Relaxed structures: MgCdZn2O4

Films of MgCdZn2O4 with (11-20) faces were cut to different thicknesses. Each has the bulk's composition, and bare surfaces. Indices refer to the conventional cell of the ordered crystal (P3m1). The in-plane lattice was held at the bulk's, and all atoms relaxed.

MgCdZn2O4 (P3m1), relaxed in LDA (VASP):
{"group": "P3m1", "cell": {"a": 3.272, "c": 10.732}, "sites": [["Cd", "1c", "2/3", "1/3", 0.5067], ["Mg", "1a", 0, 0, 0.2347], ["O", "1a", 0, 0, 0.4151], ["O", "1a", 0, 0, 0.9461], ["O", "1c", "2/3", "1/3", 0.1819], ["O", "1c", "2/3", "1/3", 0.71], ["Zn", "1a", 0, 0, 0.7646], ["Zn", "1c", "2/3", "1/3", 0.0015]]}

The (11-20) surface of MgCdZn2O4 (P3m1), 4.9 Å film, relaxed in LDA (VASP):
24
Lattice="10.7323 0 0 0 5.6666 0 0 0 16.2716" pbc="T T F"
O 6.298 2.667 6.306
Cd 5.267 4.451 6.483
O 3.22 4.815 6.542
O 0.609 2.847 6.564
Mg 8.13 2.952 6.608
O 8.783 4.731 6.582
Zn 2.423 3.153 6.778
Zn 10.598 4.558 6.781
O 0.687 0.034 8.136
Mg 8.127 0.038 8.136
Zn 2.672 0.133 8.136
Cd 5.447 1.845 8.136
O 8.755 1.904 8.136
Zn 10.716 1.851 8.136
O 3.237 1.997 8.136
O 6.197 5.512 8.136
Zn 2.423 3.153 9.494
Zn 10.598 4.558 9.49
O 0.609 2.847 9.708
Mg 8.13 2.952 9.663
O 8.783 4.731 9.69
O 3.22 4.815 9.729
Cd 5.267 4.451 9.789
O 6.298 2.667 9.965

The (11-20) surface of MgCdZn2O4 (P3m1), 6.5 Å film, relaxed in LDA (VASP):
32
Lattice="10.7323 0 0 0 5.6666 0 0 0 17.9074" pbc="T T F"
O 6.307 2.687 6.186
Cd 5.295 4.473 6.487
O 0.601 2.861 6.58
Mg 8.125 2.94 6.603
O 8.78 4.71 6.618
O 3.235 4.778 6.571
Zn 2.408 3.141 6.87
Zn 10.587 4.554 6.885
Cd 5.389 1.851 7.939
Mg 8.133 0.033 8.127
Zn 2.631 0.105 8.089
O 8.74 1.906 8.128
Zn 10.696 1.862 8.096
O 6.201 5.543 8.123
O 0.656 0.039 8.192
O 3.212 1.962 8.155
O 0.656 2.872 9.716
O 6.201 2.71 9.785
Zn 2.631 2.939 9.818
Mg 8.133 2.866 9.78
O 8.74 4.739 9.78
Zn 10.696 4.695 9.812
O 3.212 4.795 9.753
Cd 5.389 4.685 9.968
Zn 2.408 0.307 11.037
Zn 10.587 1.721 11.023
O 0.601 0.028 11.327
Mg 8.125 0.107 11.305
O 3.235 1.944 11.336
O 8.78 1.876 11.289
Cd 5.295 1.64 11.421
O 6.307 5.52 11.721

The (11-20) surface of MgCdZn2O4 (P3m1), 8.2 Å film, relaxed in LDA (VASP):
40
Lattice="10.7323 0 0 0 5.6666 0 0 0 19.5432" pbc="T T F"
O 6.309 2.686 6.159
Cd 5.288 4.473 6.396
O 0.607 2.848 6.616
Mg 8.123 2.934 6.605
O 8.785 4.701 6.607
O 3.234 4.772 6.593
Zn 2.412 3.133 6.881
Zn 10.589 4.546 6.876
Cd 5.405 1.882 7.942
O 6.207 5.565 8.011
Mg 8.138 0.025 8.12
Zn 2.62 0.086 8.131
O 8.735 1.899 8.136
O 0.648 0.043 8.185
O 3.218 1.942 8.168
Zn 10.691 1.87 8.153
O 6.227 2.739 9.772
O 0.59 2.853 9.772
Zn 2.567 2.884 9.772
Mg 8.174 2.863 9.772
Cd 5.315 4.701 9.772
Zn 10.712 4.734 9.772
O 3.137 4.765 9.772
O 8.751 4.76 9.772
O 0.648 0.043 11.358
Mg 8.138 0.025 11.423
Zn 2.62 0.086 11.412
O 3.218 1.942 11.375
O 8.735 1.899 11.407
Zn 10.691 1.87 11.39
O 6.207 5.565 11.532
Cd 5.405 1.882 11.601
Zn 2.412 3.133 12.662
Zn 10.589 4.546 12.667
O 0.607 2.848 12.927
Mg 8.123 2.934 12.939
O 8.785 4.701 12.936
O 3.234 4.772 12.95
Cd 5.288 4.473 13.147
O 6.309 2.686 13.384
